Relaxed structures: ZrNiSi2

In ZrNiSi2, every Ni atom was replaced by Co, Pd, Ir or Pt. Each began in the structure of ZrNiSi2, and the atoms and the lattice relaxed within its symmetry.

ZrPdSi2 (Pmn21), relaxed in PBE (VASP):
{"group": "Pmn2_1", "cell": {"a": 4.021, "b": 5.94, "c": 5.325}, "sites": [["Pd", "2a", 0, 0.4023, 0.6392], ["Si", "2a", 0, 0.3418, 0.1391], ["Si", "2a", 0, 0.7693, 0.3582], ["Zr", "2a", 0, 0.9113, 0.8635]]}

ZrPtSi2 (Pmn21), held on the lattice of ZrNiSi2, relaxed in PBE (VASP):
{"group": "Pmn2_1", "cell": {"a": 3.876, "b": 5.719, "c": 5.228}, "sites": [["Pt", "2a", 0, 0.3948, 0.6326], ["Si", "2a", 0, 0.3423, 0.1382], ["Si", "2a", 0, 0.7662, 0.3625], ["Zr", "2a", 0, 0.9129, 0.8667]]}
